Relaxed structures: YbGePI

Sheets with different numbers of (0001) layers were taken from layered YbGePI, stacked as in the bulk. Indices refer to the conventional cell of the ordered crystal (R3m). Each sheet stands free in vacuum, and its atoms and in-plane lattice relaxed.

A sheet of YbGePI (R3m), 1 layer, unstable to distortion according to a learned potential, relaxed in rev-vdW-DF2 (VASP):
4
Lattice="3.9262 0 0 -1.9631 3.4002 0 0 0 17.9356" pbc="T T F"
Ge 1.963 1.133 6.458
P 0 0 7.688
Yb 0 2.267 9.46
I 1.963 1.133 11.453

A sheet of YbGePI (R3m), 2 layers, relaxed in rev-vdW-DF2 (VASP):
8
Lattice="3.9421 0 0 -1.971 3.4139 0 0 0 25.6781" pbc="T T F"
Ge 1.971 1.138 6.336
P 0 0 7.56
Yb 0 2.276 9.312
I 1.971 1.138 11.312
Ge 0 0 14.355
P 0 2.276 15.564
Yb 1.971 1.138 17.331
I 0 0 19.316

A sheet of YbGePI (R3m), 3 layers, relaxed in rev-vdW-DF2 (VASP):
12
Lattice="3.9595 0 0 -1.9798 3.429 0 0 0 33.4207" pbc="T T F"
Ge 1.98 1.143 6.34
P 0 0 7.55
Yb 0 2.286 9.277
I 1.98 1.143 11.288
Ge 0 0 14.238
P 0 2.286 15.451
Yb 1.98 1.143 17.179
I 0 0 19.189
Ge 0 2.286 22.12
P 1.98 1.143 23.317
Yb 0 0 25.079
I 0 2.286 27.057
